Y2AgZn4Ga3 (P-4m2)

This crystal was derived from Y2CuZn4Ga3 (P-4m2) by replacing Cu by Ag.

r2SCAN: meta-GGA DFT (our DFT code), gave the structure
HSE06: hybrid DFT (our DFT code), relaxed for itself
PBEsol: plane-wave DFT (our DFT code), relaxed for itself
PET-OMat-S: machine-learned potential, relaxed for itself

Computing times, on virtual CPUs of a shared AMD EPYC server
Method | k-points | One run
r2SCAN (our DFT code) | 8×8×3 | 71 s on 1 CPU
PBEsol (our DFT code) | 8×8×3 | 42 s on 1 CPU
SCAN (GPAW) | 8×8×3 | not given
OFR2 (VASP) | 8×8×3 | not given
HISS (our DFT code) | 8×8×3 | 71 s on 6 CPUs
HSE06 (our DFT code) | 8×8×3 | 73 s on 6 CPUs
PET-OMat-S | n/a | under 1 s on 1 CPU
One run is the wall time to compute the 10-atom cell from scratch, at fixed geometry with those k-points, plus any analysis of its bands, orbitals and charges, which differs between methods.

HSE06 tends to make a metal's bands too wide and its moments too large, so a GGA is often nearer to measurement. The density of states is a broadened average over interpolated bands, and can be 20% or more from the value at the Fermi level itself.

Tetragonal, P-4m2 (No. 115), with a = 4.130 Å, c = 10.698 Å
Ag 1a (0, 0, 0)
Zn 1c (1/2, 1/2, 1/2), 1d (0, 0, 1/2), 2g (1/2, 0, 0.1412)
Ga 1b (1/2, 1/2, 0), 2g (1/2, 0, 0.3637)
Y 2g (0, 1/2, 0.2565)

At 0 K, PBEsol finds no imaginary vibration at the zone centre.

Property | r2SCAN | HSE06 | PBEsol | PET-OMat-S
Formation energy (eV/atom) | −0.457 | −0.438 | −0.432 | −0.396
Volume per atom (Å³) | 18.25 | 18.69 | 17.82 | 18.81
Bulk modulus (GPa) | 88 | 81 | 90 | 74
Density of states at E_F (states/eV per atom) | 0.31 | 0.28 | 0.35 | n/a
Shear modulus (GPa) | 46 | 43 | 43 | 31
Debye temperature from elasticity (K) | 324 | 316 | 316 | 270
Highest phonon at Γ (cm⁻¹) | n/a | 253 | 264 | 247

It has no band gap in r2SCAN. It has none in HISS or HSE06 either.